Relaxed structures: SnGe

In SnGe, a fraction x of the Ge atoms was replaced by C. Every composition used one cell of 8 atoms with 4 of these sites, and the atoms and the lattice relaxed.

Sn4Ge3C (P-43m), relaxed in PBE (GPAW):
{"group": "P-43m", "cell": {"a": 5.925}, "sites": [["C", "1b", 0.5, 0.5, 0.5], ["Ge", "3d", 0, 0, 0.5], ["Sn", "4e", 0.274, 0.274, 0.726]]}

SnC (F-43m), relaxed in PBE (GPAW):
{"group": "F-43m", "cell": {"a": 5.079}, "sites": [["C", "4d", 0.25, 0.25, 0.75], ["Sn", "4a", 0, 0, 0]]}
